Computed properties of ScTaC2 (Imma)

This crystal was derived from ScTaC2 (R-3m; itself made from HfC by substitution) by rearranging the Sc and Ta atoms into a pattern of space group Imma.

How was it computed?
The geometry is from PBEsol (420 eV cutoff) under symmetry constraints. Values from the machine-learned potential PET-OMAD-S follow a separate relaxation.

Computing times, on virtual CPUs of a shared Intel Xeon (Granite Rapids) server
Method | k-points | One run
PBEsol | 7×7×7 | 2.1 min on 1 CPU
r2SCAN | 7×7×7 | 4.4 min on 2 CPUs
PET-OMAD-S | n/a | under 1 s on 1 CPU
One run is the wall time to compute the 16-atom cell from scratch, at fixed geometry with those k-points, plus any analysis of its bands, orbitals and charges, which differs between methods.

The density of states is a broadened average over interpolated bands, and can be 20% or more from the value at the Fermi level itself. The formation energy's elemental references include diamond-cubic C.

What does the calculation predict?
Property | PBEsol | PET-OMAD-S
Formation energy (eV/atom) | −0.745 | −0.740
Volume per atom (Å³) | 11.36 | 11.37
Bulk modulus (GPa) | 254 | 234
Density of states within 0.4 eV of E_F (states/eV per atom) | 0.17 | n/a
Shear modulus (GPa) | 190 | 172

It has no band gap in PBEsol.

What is known of its stability?
At 0 K, PET-OMAD-S finds no imaginary vibration at the zone centre. In PBEsol another ordering, of space group R-3m, lies 21 meV/atom lower.

Where are the atoms?
The crystal is orthorhombic, Imma (No. 74), with a = 6.337 Å, b = 9.011 Å, c = 6.367 Å. Its sites are C 8g (1/4, 0.005, 1/4), 4e (0, 1/4, 0.494), 4e (0, 1/4, 0.013); Sc 4d (1/4, 1/4, 3/4), 4a (0, 0, 0); Ta 4b (0, 0, 1/2), 4c (1/4, 1/4, 1/4).